Relaxed structures: Cu3Sn

In Cu3Sn, one Cu atom in 18 was replaced by Al, As or Cd. All runs used one cell of 24 atoms, in which the atoms and the lattice relaxed.

Cu3Sn (P63/mmc), relaxed in HSE03:
{"group": "P6_3/mmc", "cell": {"a": 5.555, "c": 4.334}, "sites": [["Cu", "6h", 0.157, 0.314, 0.25], ["Sn", "2d", "1/3", "2/3", 0.75]]}

Al substituting for Cu in Cu3Sn (P63/mmc), 1 in 18, relaxed in r2SCAN:
24
Lattice="5.5839 0 4.2531 -2.7925 4.8018 4.2539 -2.7925 -4.8018 4.2539" pbc="T T T"
Cu -1.297 -0.759 3.208
Cu 1.302 -0.767 3.197
Cu 0.019 1.478 3.201
Cu -1.45 -4.016 5.323
Sn -2.882 -1.612 5.329
Sn 2.881 -1.612 5.306
Al 0 -1.387 5.317
Cu 4.339 0.709 5.338
Cu -1.315 0.767 5.299
Cu 1.314 0.767 5.335
Sn 0 3.213 5.317
Cu -2.746 3.323 5.317
Cu 2.791 -3.298 7.444
Cu -1.303 -0.767 7.437
Cu 1.297 -0.759 7.427
Cu -0.02 1.478 7.433
Sn -2.81 1.555 7.385
Sn 2.791 1.598 7.444
Cu 1.514 4.062 7.433
Sn 0.017 -3.247 7.503
Cu -4.307 -0.74 7.455
Cu 1.244 0.709 9.549
Cu -0.047 -1.479 9.571
Cu -1.343 0.786 9.565

Al substituting for Cu in Cu3Sn (P63/mmc), 1 in 18, relaxed in PBEsol:
24
Lattice="5.5521 0 4.2375 -2.7775 4.7737 4.2394 -2.7775 -4.7737 4.2394" pbc="T T T"
Cu -1.297 -0.758 3.196
Cu 1.298 -0.767 3.185
Cu 0.021 1.469 3.19
Cu -1.441 -3.993 5.305
Sn -2.869 -1.601 5.314
Sn 2.867 -1.601 5.283
Al -0.001 -1.372 5.298
Cu 4.311 0.707 5.319
Cu -1.316 0.767 5.279
Cu 1.314 0.767 5.318
Sn -0.001 3.192 5.298
Cu -2.732 3.299 5.301
Cu 2.775 -3.269 7.417
Cu -1.3 -0.767 7.412
Cu 1.295 -0.758 7.401
Cu -4.285 -0.735 7.431
Sn -2.796 1.542 7.359
Cu -0.024 1.469 7.407
Sn 2.775 1.591 7.417
Cu 1.505 4.039 7.405
Sn 0.016 -3.231 7.478
Cu -0.048 -1.474 9.535
Cu 1.239 0.707 9.515
Cu -1.338 0.78 9.532

Al substituting for Cu in Cu3Sn (P63/mmc), 1 in 18, relaxed in HSE06:
24
Lattice="5.6171 0 4.3084 -2.8094 4.8356 4.3096 -2.8094 -4.8356 4.3096" pbc="T T T"
Cu 1.324 -0.782 3.241
Cu 0.015 1.51 3.246
Cu -1.323 -0.771 3.252
Cu -1.464 -4.046 5.392
Sn -2.9 -1.627 5.397
Sn 2.899 -1.627 5.376
Al -0.001 -1.391 5.386
Cu 4.328 0.725 5.405
Cu -1.343 0.781 5.372
Cu 1.342 0.781 5.401
Sn -0.001 3.241 5.386
Cu -2.769 3.323 5.387
Cu 2.808 -3.308 7.541
Cu -1.325 -0.782 7.532
Cu 1.321 -0.771 7.521
Cu -0.016 1.51 7.527
Sn -2.826 1.569 7.5
Sn 2.808 1.612 7.541
Cu 1.502 4.078 7.529
Sn 0.015 -3.266 7.582
Cu -4.313 -0.758 7.553
Cu -0.042 -1.513 9.695
Cu 1.288 0.725 9.676
Cu -1.346 0.789 9.69

As substituting for Cu in Cu3Sn (P63/mmc), 1 in 18, relaxed in r2SCAN:
24
Lattice="5.6279 0 4.2269 -2.8148 4.8919 4.2279 -2.8148 -4.8919 4.2279" pbc="T T T"
Cu -1.39 -0.773 3.184
Cu 1.352 -0.786 3.176
Cu 0.032 1.456 3.191
Sn 2.959 -1.725 5.236
Cu -1.621 -4.208 5.293
Sn -2.96 -1.725 5.333
As -0.001 -1.006 5.284
Cu 4.286 0.665 5.308
Cu -1.441 0.926 5.279
Cu 1.439 0.926 5.29
Cu -2.761 3.309 5.345
Sn -0.001 3.306 5.284
Sn 0.039 -3.334 7.322
Cu 2.813 -3.325 7.398
Cu -1.354 -0.786 7.393
Cu 1.389 -0.773 7.385
Cu -4.385 -0.744 7.402
Cu -0.033 1.456 7.378
Sn 2.813 1.667 7.398
Cu 1.568 4.148 7.395
Sn -2.855 1.558 7.474
Cu -0.055 -1.583 9.451
Cu -1.195 0.684 9.504
Cu 1.341 0.665 9.488

As substituting for Cu in Cu3Sn (P63/mmc), 1 in 18, relaxed in PBEsol:
24
Lattice="5.6116 0 4.218 -2.8053 4.8309 4.2172 -2.8053 -4.8309 4.2172" pbc="T T T"
Cu -1.379 -0.761 3.171
Cu 1.338 -0.775 3.158
Cu 0.028 1.449 3.189
Sn 2.937 -1.683 5.221
Cu -1.61 -4.142 5.28
Sn -2.937 -1.683 5.323
As 0 -1.068 5.272
Cu 4.278 0.676 5.293
Cu -1.429 0.882 5.266
Cu 1.43 0.882 5.278
Cu -2.764 3.268 5.326
Sn 0 3.258 5.272
Sn 0.036 -3.291 7.316
Cu 2.806 -3.272 7.381
Cu -1.337 -0.775 7.386
Cu 1.38 -0.761 7.372
Cu -4.369 -0.734 7.39
Cu -0.027 1.449 7.354
Sn -2.841 1.54 7.445
Sn 2.806 1.641 7.381
Cu 1.564 4.097 7.371
Cu -0.04 -1.563 9.435
Cu -1.194 0.689 9.481
Cu 1.335 0.676 9.469

As substituting for Cu in Cu3Sn (P63/mmc), 1 in 18, relaxed in HSE06:
24
Lattice="5.6746 0 4.3047 -2.8311 4.8876 4.2963 -2.8311 -4.8876 4.2963" pbc="T T T"
Cu -1.385 -0.774 3.235
Cu 1.358 -0.786 3.226
Cu 0.038 1.515 3.241
Sn 2.978 -1.697 5.344
Cu -1.595 -4.172 5.38
Sn -2.968 -1.697 5.404
As 0.005 -1.135 5.374
Cu 4.321 0.687 5.41
Cu -1.402 0.885 5.35
Cu 1.413 0.885 5.398
Cu -2.773 3.293 5.416
Sn 0.005 3.316 5.374
Sn 0.043 -3.34 7.491
Cu 2.842 -3.306 7.526
Cu -4.386 -0.764 7.526
Cu -1.347 -0.786 7.522
Cu 1.395 -0.774 7.512
Cu -0.028 1.515 7.507
Sn 2.842 1.654 7.526
Cu 1.565 4.123 7.518
Sn -2.863 1.548 7.553
Cu -0.048 -1.594 9.628
Cu 1.364 0.687 9.643
Cu -1.225 0.716 9.664

Cd substituting for Cu in Cu3Sn (P63/mmc), 1 in 18, relaxed in r2SCAN:
24
Lattice="5.6021 0 4.2962 -2.8055 4.8117 4.3021 -2.8055 -4.8117 4.3021" pbc="T T T"
Cu 1.345 -0.754 3.171
Cu -1.375 -0.742 3.191
Cu 0.021 1.444 3.238
Sn 2.915 -1.618 5.33
Cu -1.358 0.831 5.345
Cu -1.479 -4.054 5.371
Sn -2.923 -1.618 5.42
Cd -0.004 -1.45 5.375
Cu 4.368 0.713 5.387
Cu 1.351 0.831 5.405
Sn -0.004 3.21 5.375
Cu -2.761 3.32 5.379
Sn -2.832 1.536 7.437
Cu 2.797 -3.271 7.523
Cu -4.347 -0.729 7.544
Cu -0.029 1.444 7.512
Sn 2.797 1.618 7.523
Cu 1.534 4.082 7.509
Sn 0.019 -3.276 7.615
Cu -1.352 -0.754 7.58
Cu 1.368 -0.742 7.56
Cu -0.052 -1.491 9.674
Cu 1.226 0.713 9.66
Cu -1.334 0.758 9.681

Cd substituting for Cu in Cu3Sn (P63/mmc), 1 in 18, relaxed in PBEsol:
24
Lattice="5.5687 0 4.2758 -2.7887 4.783 4.2816 -2.7887 -4.783 4.2816" pbc="T T T"
Cu 1.335 -0.751 3.159
Cu -1.363 -0.74 3.178
Cu 0.021 1.446 3.222
Cu -1.466 -4.025 5.347
Sn 2.894 -1.606 5.307
Cd -0.004 -1.458 5.35
Cu -1.346 0.818 5.319
Sn -0.004 3.192 5.35
Sn -2.902 -1.606 5.392
Cu 4.339 0.712 5.363
Cu 1.339 0.818 5.38
Cu -2.744 3.3 5.352
Sn -2.814 1.527 7.398
Cu 2.781 -3.25 7.487
Cu -1.342 -0.751 7.54
Cu -4.317 -0.727 7.508
Cu 1.356 -0.74 7.521
Cu -0.029 1.446 7.477
Sn 2.781 1.607 7.487
Cu 1.521 4.056 7.473
Sn 0.018 -3.256 7.582
Cu -0.052 -1.483 9.629
Cu 1.222 0.712 9.612
Cu -1.33 0.758 9.634

Cd substituting for Cu in Cu3Sn (P63/mmc), 1 in 18, relaxed in HSE03:
24
Lattice="5.6474 0 4.3593 -2.8282 4.8492 4.3652 -2.8282 -4.8492 4.3652" pbc="T T T"
Cu -1.392 -0.754 3.241
Cu 1.369 -0.769 3.222
Cu 0.017 1.484 3.288
Sn 2.939 -1.636 5.418
Cu -1.387 0.845 5.428
Cu -1.492 -4.08 5.453
Sn -2.946 -1.636 5.49
Cd -0.004 -1.457 5.454
Cu 4.371 0.726 5.466
Cu 1.38 0.845 5.48
Sn -0.004 3.242 5.454
Cu -2.786 3.329 5.458
Cu 2.82 -3.297 7.634
Sn -2.854 1.549 7.559
Cu -0.025 1.484 7.62
Sn 2.82 1.632 7.634
Cu 1.527 4.096 7.62
Sn 0.019 -3.3 7.714
Cu -4.363 -0.753 7.653
Cu -1.376 -0.769 7.686
Cu 1.385 -0.754 7.667
Cu -0.05 -1.52 9.815
Cu 1.269 0.726 9.801
Cu -1.343 0.769 9.821

Cd substituting for Cu in Cu3Sn (P63/mmc), 1 in 18, relaxed in HSE06:
24
Lattice="5.6404 0 4.355 -2.8251 4.8414 4.3615 -2.8251 -4.8414 4.3615" pbc="T T T"
Cu -1.393 -0.754 3.239
Cu 1.369 -0.77 3.22
Cu 0.017 1.484 3.285
Cu -1.489 -4.073 5.448
Sn 2.935 -1.633 5.413
Cd -0.004 -1.456 5.449
Cu -1.388 0.843 5.424
Sn -0.004 3.236 5.449
Sn -2.943 -1.633 5.485
Cu 4.363 0.726 5.461
Cu 1.379 0.843 5.474
Cu -2.784 3.322 5.454
Cu 2.816 -3.289 7.627
Cu -4.357 -0.753 7.647
Sn -2.851 1.547 7.553
Cu -0.025 1.484 7.613
Sn 2.816 1.63 7.627
Cu 1.523 4.088 7.613
Sn 0.018 -3.295 7.707
Cu -1.377 -0.77 7.679
Cu 1.384 -0.754 7.659
Cu -0.05 -1.519 9.806
Cu 1.269 0.726 9.792
Cu -1.345 0.769 9.812
